Relaxed structures: GaAl3P2As2

One point defect at a time was put into GaAl3P2As2: Al-on-Ga antisite; P-on-As antisite (next to 2 Al and 2 Ga). The perfect cell has 32 atoms. Its lattice was held, and the atoms relaxed.

A neutral Al-on-Ga antisite in GaAl3P2As2 (P1), 32-atom cell, relaxed in PBEsol (VASP):
32
Lattice="5.3375 -1.9693 6.714 6.526 5.9075 -0.002 -1.1887 7.8768 6.716" pbc="T T T"
Al 0.037 0.001 0.055
P 0.594 1.967 1.279
Al 2.924 1.967 1.725
P 3.547 3.938 2.909
Al 5.889 3.938 3.296
Ga 5.89 7.877 3.303
As 6.52 1.97 4.6
As 6.521 5.906 4.6
As 6.52 9.846 4.598
Al 2.415 3.938 4.987
Al 8.941 5.91 4.985
Al 2.416 7.877 4.986
As 2.973 1.97 6.319
As 9.495 3.938 6.316
As 2.973 5.908 6.317
As 2.971 9.845 6.319
Al 5.378 1.968 6.774
Al 5.378 5.91 6.772
Al 5.376 9.844 6.77
P 5.932 3.939 7.993
P 5.934 7.877 7.995
P 5.937 11.815 7.987
Al 8.262 3.94 8.439
Al 1.742 5.908 8.44
Al 8.265 7.877 8.44
P 8.89 5.908 9.626
P 2.364 7.877 9.628
P 8.889 9.846 9.626
Ga 4.701 3.938 10.018
Ga 4.701 7.877 10.019
As 5.331 5.907 11.313
Al 7.752 9.844 11.701

A neutral P-on-As antisite (next to 2 Al and 2 Ga) in GaAl3P2As2 (P1), 32-atom cell, relaxed in PBEsol (VASP):
32
Lattice="5.3375 -1.9693 6.714 6.526 5.9075 -0.002 -1.1887 7.8768 6.716" pbc="T T T"
Al 0.044 0.006 0.068
P 0.595 1.983 1.291
Al 2.934 1.974 1.718
P 3.536 3.94 2.919
Ga 5.881 3.94 3.295
Ga 5.91 7.925 3.338
As 6.518 1.969 4.595
As 6.519 5.913 4.599
P 6.517 9.846 4.594
Al 2.347 3.938 4.974
Al 8.943 5.908 4.987
Al 2.416 7.879 4.987
As 2.958 1.981 6.311
As 9.501 3.938 6.317
As 2.955 5.896 6.309
As 2.988 9.847 6.312
Al 5.409 9.845 6.714
Al 5.371 1.978 6.771
Al 5.366 5.894 6.774
P 5.935 3.933 8.014
P 5.932 7.878 7.972
P 5.936 11.804 7.983
Al 8.273 3.944 8.444
Al 1.743 5.902 8.446
Al 8.262 7.872 8.439
P 8.907 5.915 9.634
P 2.361 7.878 9.625
P 8.903 9.836 9.632
Ga 4.7 7.875 10.004
Ga 4.716 3.891 10.056
As 5.331 5.901 11.314
Al 7.754 9.845 11.699
